Relaxed structures: Nb3Ir

In Nb3Ir, one Nb atom in 24 was replaced by Ge, Rh or Lu. All runs used one cell of 32 atoms, in which the atoms and the lattice relaxed.

Ge substituting for Nb in Nb3Ir (Pm-3n), 1 in 24, relaxed in r2SCAN:
{"group": "I-4m2", "cell": {"a": 10.268, "c": 10.294}, "sites": [["Ge", "2a", 0, 0, 0], ["Ir", "8i", 0, 0.2505, 0.3748], ["Ir", "8i", 0, 0.253, 0.8737], ["Nb", "2b", 0, 0, 0.5], ["Nb", "2c", 0, 0.5, 0.25], ["Nb", "2d", 0, 0.5, 0.75], ["Nb", "4e", 0, 0, 0.2531], ["Nb", "4f", 0, 0.5, 0.0003], ["Nb", "16j", 0.1246, 0.2475, 0.1236], ["Nb", "16j", 0.1259, 0.2492, 0.6237]]}

Ge substituting for Nb in Nb3Ir (Pm-3n), 1 in 24, relaxed in PBEsol:
{"group": "I-4m2", "cell": {"a": 10.2, "c": 10.215}, "sites": [["Ge", "2a", 0, 0, 0], ["Ir", "8i", 0, 0.2507, 0.3747], ["Ir", "8i", 0, 0.2532, 0.8738], ["Nb", "2b", 0, 0, 0.5], ["Nb", "2c", 0, 0.5, 0.25], ["Nb", "2d", 0, 0.5, 0.75], ["Nb", "4e", 0, 0, 0.2527], ["Nb", "4f", 0, 0.5, 0.0003], ["Nb", "16j", 0.1246, 0.2476, 0.1235], ["Nb", "16j", 0.1258, 0.2491, 0.6239]]}

Ge substituting for Nb in Nb3Ir (Pm-3n), 1 in 24, relaxed in r2SCAN+SOC:
{"group": "I-4m2", "cell": {"a": 10.269, "c": 10.294}, "sites": [["Ge", "2a", 0, 0, 0], ["Ir", "8i", 0, 0.2505, 0.3749], ["Ir", "8i", 0, 0.253, 0.8737], ["Nb", "2b", 0, 0, 0.5], ["Nb", "2c", 0, 0.5, 0.25], ["Nb", "2d", 0, 0.5, 0.75], ["Nb", "4e", 0, 0, 0.2529], ["Nb", "4f", 0, 0.5, 0.0003], ["Nb", "16j", 0.1246, 0.2476, 0.1236], ["Nb", "16j", 0.1258, 0.2492, 0.6238]]}

Rh substituting for Nb in Nb3Ir (Pm-3n), 1 in 24, relaxed in r2SCAN:
{"group": "I-4m2", "cell": {"a": 10.268, "c": 10.272}, "sites": [["Ir", "8i", 0, 0.2488, 0.3732], ["Ir", "8i", 0, 0.2525, 0.8713], ["Nb", "2b", 0, 0, 0.5], ["Nb", "2c", 0, 0.5, 0.25], ["Nb", "2d", 0, 0.5, 0.75], ["Nb", "4e", 0, 0, 0.246], ["Nb", "4f", 0, 0.5, 0.0008], ["Nb", "16j", 0.1252, 0.247, 0.1235], ["Nb", "16j", 0.1255, 0.2488, 0.6233], ["Rh", "2a", 0, 0, 0]]}

Rh substituting for Nb in Nb3Ir (Pm-3n), 1 in 24, relaxed in PBEsol:
{"group": "I-4m2", "cell": {"a": 10.194, "c": 10.201}, "sites": [["Ir", "8i", 0, 0.2491, 0.3734], ["Ir", "8i", 0, 0.2524, 0.8717], ["Nb", "2b", 0, 0, 0.5], ["Nb", "2c", 0, 0.5, 0.25], ["Nb", "2d", 0, 0.5, 0.75], ["Nb", "4e", 0, 0, 0.2464], ["Nb", "4f", 0, 0.5, 0.0007], ["Nb", "16j", 0.1252, 0.2469, 0.1236], ["Nb", "16j", 0.1253, 0.2489, 0.6234], ["Rh", "2a", 0, 0, 0]]}

Rh substituting for Nb in Nb3Ir (Pm-3n), 1 in 24, relaxed in r2SCAN+SOC:
{"group": "I-4m2", "cell": {"a": 10.268, "c": 10.272}, "sites": [["Ir", "8i", 0, 0.2489, 0.3733], ["Ir", "8i", 0, 0.2524, 0.8716], ["Nb", "2b", 0, 0, 0.5], ["Nb", "2c", 0, 0.5, 0.25], ["Nb", "2d", 0, 0.5, 0.75], ["Nb", "4e", 0, 0, 0.246], ["Nb", "4f", 0, 0.5, 0.0007], ["Nb", "16j", 0.1252, 0.247, 0.1235], ["Nb", "16j", 0.1254, 0.2488, 0.6234], ["Rh", "2a", 0, 0, 0]]}

Lu substituting for Nb in Nb3Ir (Pm-3n), 1 in 24, relaxed in r2SCAN:
{"group": "I-4m2", "cell": {"a": 10.319, "c": 10.346}, "sites": [["Ir", "8i", 0, 0.2511, 0.3752], ["Ir", "8i", 0, 0.2539, 0.873], ["Lu", "2a", 0, 0, 0], ["Nb", "2b", 0, 0, 0.5], ["Nb", "2c", 0, 0.5, 0.25], ["Nb", "2d", 0, 0.5, 0.75], ["Nb", "4e", 0, 0, 0.2583], ["Nb", "4f", 0, 0.5, 0.5003], ["Nb", "16j", 0.1253, 0.2512, 0.1252], ["Nb", "16j", 0.1253, 0.2499, 0.6245]]}

Lu substituting for Nb in Nb3Ir (Pm-3n), 1 in 24, relaxed in PBEsol:
{"group": "I-4m2", "cell": {"a": 10.247, "c": 10.263}, "sites": [["Ir", "8i", 0, 0.251, 0.3751], ["Ir", "8i", 0, 0.2541, 0.8731], ["Lu", "2a", 0, 0, 0], ["Nb", "2b", 0, 0, 0.5], ["Nb", "2c", 0, 0.5, 0.25], ["Nb", "2d", 0, 0.5, 0.75], ["Nb", "4e", 0, 0, 0.2575], ["Nb", "4f", 0, 0.5, 0.5001], ["Nb", "16j", 0.1253, 0.2496, 0.6246], ["Nb", "16j", 0.1253, 0.2514, 0.125]]}

Lu substituting for Nb in Nb3Ir (Pm-3n), 1 in 24, relaxed in r2SCAN+SOC:
{"group": "I-4m2", "cell": {"a": 10.319, "c": 10.345}, "sites": [["Ir", "8i", 0, 0.2511, 0.3753], ["Ir", "8i", 0, 0.2538, 0.873], ["Lu", "2a", 0, 0, 0], ["Nb", "2b", 0, 0, 0.5], ["Nb", "2c", 0, 0.5, 0.25], ["Nb", "2d", 0, 0.5, 0.75], ["Nb", "4e", 0, 0, 0.2582], ["Nb", "4f", 0, 0.5, 0.5003], ["Nb", "16j", 0.1253, 0.2512, 0.1252], ["Nb", "16j", 0.1253, 0.2499, 0.6245]]}
